Relaxed structures: Ni2B

A uniaxial stress strained Ni2B along [001]. Positive strain is tensile. The atoms and the rest of the lattice relaxed, so that the only stress is the imposed one.

Ni2B (I4/mcm), relaxed in mBEEF (VASP):
{"group": "I4/mcm", "cell": {"a": 4.902, "c": 4.219}, "sites": [["B", "4a", 0, 0, 0.25], ["Ni", "8h", 0.1688, 0.3312, 0.5]]}

Ni2B (I4/mcm), -0.5% uniaxial strain along [001], relaxed in r2SCAN (VASP):
{"group": "I4/mcm", "cell": {"a": 4.936, "c": 4.193}, "sites": [["B", "4a", 0, 0, 0.25], ["Ni", "8h", 0.1686, 0.3314, 0.5]]}

Ni2B (I4/mcm), -0.5% uniaxial strain along [001], relaxed in PBEsol (VASP):
{"group": "I4/mcm", "cell": {"a": 4.927, "c": 4.187}, "sites": [["B", "4a", 0, 0, 0.25], ["Ni", "8h", 0.1684, 0.3316, 0.5]]}

Ni2B (I4/mcm), -0.5% uniaxial strain along [001], relaxed in mBEEF (VASP):
{"group": "I4/mcm", "cell": {"a": 4.909, "c": 4.197}, "sites": [["B", "4a", 0, 0, 0.25], ["Ni", "8h", 0.1685, 0.3315, 0.5]]}

Ni2B (I4/mcm), -0.5% uniaxial strain along [001], relaxed in AM05 (SIESTA):
{"group": "I4/mcm", "cell": {"a": 4.927, "c": 4.182}, "sites": [["B", "4a", 0, 0, 0.25], ["Ni", "8h", 0.168, 0.332, 0.5]]}

Ni2B (I4/mcm), +0.5% uniaxial strain along [001], relaxed in r2SCAN (VASP):
{"group": "I4/mcm", "cell": {"a": 4.922, "c": 4.235}, "sites": [["B", "4a", 0, 0, 0.25], ["Ni", "8h", 0.1693, 0.3307, 0.5]]}

Ni2B (I4/mcm), +0.5% uniaxial strain along [001], relaxed in PBEsol (VASP):
{"group": "I4/mcm", "cell": {"a": 4.913, "c": 4.229}, "sites": [["B", "4a", 0, 0, 0.25], ["Ni", "8h", 0.1692, 0.3308, 0.5]]}

Ni2B (I4/mcm), +0.5% uniaxial strain along [001], relaxed in mBEEF (VASP):
{"group": "I4/mcm", "cell": {"a": 4.895, "c": 4.239}, "sites": [["B", "4a", 0, 0, 0.25], ["Ni", "8h", 0.1691, 0.3309, 0.5]]}

Ni2B (I4/mcm), +0.5% uniaxial strain along [001], relaxed in AM05 (SIESTA):
{"group": "I4/mcm", "cell": {"a": 4.91, "c": 4.225}, "sites": [["B", "4a", 0, 0, 0.25], ["Ni", "8h", 0.1686, 0.3314, 0.5]]}

Ni2B (I4/mcm), +1% uniaxial strain along [001], relaxed in r2SCAN (VASP):
{"group": "I4/mcm", "cell": {"a": 4.916, "c": 4.256}, "sites": [["B", "4a", 0, 0, 0.25], ["Ni", "8h", 0.1697, 0.3303, 0.5]]}

Ni2B (I4/mcm), +1% uniaxial strain along [001], relaxed in PBEsol (VASP):
{"group": "I4/mcm", "cell": {"a": 4.907, "c": 4.25}, "sites": [["B", "4a", 0, 0, 0.25], ["Ni", "8h", 0.1696, 0.3304, 0.5]]}

Ni2B (I4/mcm), +1% uniaxial strain along [001], relaxed in mBEEF (VASP):
{"group": "I4/mcm", "cell": {"a": 4.888, "c": 4.26}, "sites": [["B", "4a", 0, 0, 0.25], ["Ni", "8h", 0.1694, 0.3306, 0.5]]}

Ni2B (I4/mcm), +1% uniaxial strain along [001], relaxed in AM05 (SIESTA):
{"group": "I4/mcm", "cell": {"a": 4.902, "c": 4.246}, "sites": [["B", "4a", 0, 0, 0.25], ["Ni", "8h", 0.169, 0.331, 0.5]]}

Ni2B (I4/mcm), +1% uniaxial strain along [001], other dimensions held, relaxed in r2SCAN (VASP):
{"group": "I4/mcm", "cell": {"a": 4.929, "c": 4.256}, "sites": [["B", "4a", 0, 0, 0.25], ["Ni", "8h", 0.1697, 0.3303, 0.5]]}

Ni2B (I4/mcm), +1% uniaxial strain along [001], other dimensions held, relaxed in PBEsol (VASP):
{"group": "I4/mcm", "cell": {"a": 4.92, "c": 4.25}, "sites": [["B", "4a", 0, 0, 0.25], ["Ni", "8h", 0.1696, 0.3304, 0.5]]}

Ni2B (I4/mcm), +1% uniaxial strain along [001], other dimensions held, relaxed in mBEEF (VASP):
{"group": "I4/mcm", "cell": {"a": 4.902, "c": 4.26}, "sites": [["B", "4a", 0, 0, 0.25], ["Ni", "8h", 0.1694, 0.3306, 0.5]]}

Ni2B (I4/mcm), +1% uniaxial strain along [001], other dimensions held, relaxed in AM05 (SIESTA):
{"group": "I4/mcm", "cell": {"a": 4.92, "c": 4.246}, "sites": [["B", "4a", 0, 0, 0.25], ["Ni", "8h", 0.1688, 0.3312, 0.5]]}
